Relaxed structures: RbDyO2

Films of RbDyO2 with (11-20) faces were cut to different thicknesses. Each has the bulk's composition, and bare surfaces. The in-plane lattice was held at the bulk's, and all atoms relaxed.

The (11-20) surface of RbDyO2 (R-3m), 3.5 Å film, spin-polarized, relaxed in PBEsol:
8
Lattice="6.7442 0 0 -1.7765 5.726 0 0 0 14.7307" pbc="T T F"
Rb -0.888 2.863 6.254
O 1.659 1.354 6.685
O 3.309 4.372 6.685
Dy 3.372 0 6.872
Dy 2.484 2.863 7.859
O 4.197 1.509 8.045
O 0.771 4.217 8.045
Rb 0 0 8.477

The (11-20) surface of RbDyO2 (R-3m), 3.5 Å film, spin-polarized, relaxed in r2SCAN:
8
Lattice="6.8162 0.0098 0 -1.7872 5.7603 0 0 0 14.7307" pbc="T T F"
Rb -0.894 2.88 6.253
O 1.695 1.363 6.664
O 3.334 4.407 6.664
Dy 3.408 0.005 6.871
Dy 2.514 2.885 7.859
O 4.227 1.527 8.067
O 0.802 4.243 8.067
Rb 0 0 8.478

The (11-20) surface of RbDyO2 (R-3m), 6.9 Å film, spin-polarized, relaxed in PBEsol:
16
Lattice="6.7442 0 0 -1.7765 5.726 0 0 0 18.192" pbc="T T F"
Rb -0.888 2.863 6.163
O 1.718 1.411 6.655
O 3.249 4.315 6.655
Dy 3.372 0 6.751
Dy 2.484 2.863 8.062
Rb 0 0 8.245
O 4.18 1.316 8.178
O 0.788 4.41 8.178
Rb -0.888 2.863 9.947
O 1.676 1.547 10.014
O 3.291 4.179 10.014
Dy 3.372 0 10.13
Dy 2.484 2.863 11.441
O 4.138 1.452 11.537
O 0.83 4.274 11.537
Rb 0 0 12.029
